Crystal record: HfTa2W8 (C2/m)

This crystal was modelled from TiTa2W8 (C2/m) by replacing Ti by Hf.

We optimised the atoms and lattice with plane-wave r2SCAN, keeping the symmetry. For comparison we relaxed it with the hybrid HSE06, PBEsol and the machine-learned potential PET-MAD-S 1.6.

Computing times, on virtual CPUs of a shared AMD EPYC server
Method | k-points | One run
r2SCAN | 10×5×10 | 2.3 min on 2 CPUs
PBEsol | 10×5×10 | 2.5 min on 1 CPU
r2SCAN+SOC | 10×5×10 | 2.2 min on 6 CPUs
HSE06 | 10×5×10 | 97 s on 16 CPUs
HISS | 10×5×10 | 2.1 min on 16 CPUs
PET-MAD-S 1.6 | n/a | under 1 s on 1 CPU
One run is the wall time to compute the 11-atom cell from scratch, at fixed geometry with those k-points, plus any analysis of its bands, orbitals and charges, which differs between methods.

HSE06 tends to make a metal's bands too wide and its moments too large, so a GGA is often nearer to measurement. The density of states is a broadened average over interpolated bands, and can be 20% or more from the value at the Fermi level itself.

data_HfTa2W8
_symmetry_space_group_name_H-M 'C2/m'
_symmetry_Int_Tables_number 12
_cell_length_a 16.425
_cell_length_b 3.195
_cell_length_c 7.21
_cell_angle_alpha 90
_cell_angle_beta 105.43
_cell_angle_gamma 90
loop_
_atom_site_label
_atom_site_fract_x
_atom_site_fract_y
_atom_site_fract_z
Hf1 0 0 0
Ta1 0.273 0 0.3586
W1 0.0895 0 0.4521
W2 0.8195 0 0.087
W3 0.639 0 0.1847
W4 0.4528 0 0.2811

Formation energy (eV/atom): r2SCAN gives −0.033, HSE06 gives −0.013, PBEsol gives −0.044, PET-MAD-S 1.6 gives −0.042
Volume per atom (Å³): r2SCAN gives 16.58, HSE06 gives 16.52, PBEsol gives 16.30, PET-MAD-S 1.6 gives 16.66
Bulk modulus (GPa): r2SCAN gives 267, PBEsol gives 273, PET-MAD-S 1.6 gives 203
Density of states within 0.4 eV of E_F (states/eV per atom): r2SCAN gives 0.50, HSE06 gives 0.43, PBEsol gives 0.51
Shear modulus (GPa): r2SCAN gives 106, PBEsol gives 112, PET-MAD-S 1.6 gives 99
Debye temperature from elasticity (K): r2SCAN gives 315, PBEsol gives 322, PET-MAD-S 1.6 gives 303

It has no band gap in r2SCAN. It has none in HSE06 or HISS either.

At 0 K, PBEsol finds no imaginary vibration at the zone centre.